Relaxed structures: NiTi2

One point defect at a time was put into NiTi2: Ti vacancy; Ni vacancy; B interstitial. The perfect cell has 24 atoms. Its lattice was held, and the atoms relaxed.

A neutral B interstitial in NiTi2 (Fm-3m), 24-atom cell, spin-polarized, relaxed in PBEsol (VASP):
{"group": "Fm-3m", "cell": {"a": 11.538}, "sites": [["B", "4b", 0, 0, 0.5], ["Ni", "8c", 0.25, 0.25, 0.25], ["Ni", "24e", 0, 0, 0.2657], ["Ti", "32f", 0.1206, 0.1206, 0.1206], ["Ti", "32f", 0.1284, 0.1284, 0.3716]]}
